Relaxed structures: ZrWO5

In ZrWO5, every W atom was replaced by Mo or Te. Each began in the structure of ZrWO5, and the atoms and the lattice relaxed within its symmetry.

ZrMoO5 (Pmn21), unstable to distortion according to a learned potential, relaxed in PBEsol (VASP):
{"group": "Pmn2_1", "cell": {"a": 3.829, "b": 3.93, "c": 13.304}, "sites": [["Mo", "2a", 0, 0.9117, 0.145], ["O", "2a", 0, 0.0281, 0.671], ["O", "2a", 0, 0.4721, 0.1495], ["O", "2a", 0, 0.4937, 0.8745], ["O", "2a", 0, 0.9797, 0.0149], ["O", "2a", 0, 0.9971, 0.2948], ["Zr", "2a", 0, 0.9937, 0.8503]]}

ZrTeO5 (Pmn21), held on the lattice of ZrWO5, relaxed in PBEsol (VASP):
{"group": "Pmn2_1", "cell": {"a": 3.839, "b": 3.906, "c": 13.391}, "sites": [["O", "2a", 0, 0, 0.2919], ["O", "2a", 0, 0.0001, 0.0098], ["O", "2a", 0, 0.5, 0.8679], ["O", "2a", 0, 0.5, 0.1505], ["O", "2a", 0, 0, 0.6793], ["Te", "2a", 0, 0, 0.1459], ["Zr", "2a", 0, 0.9999, 0.8546]]}
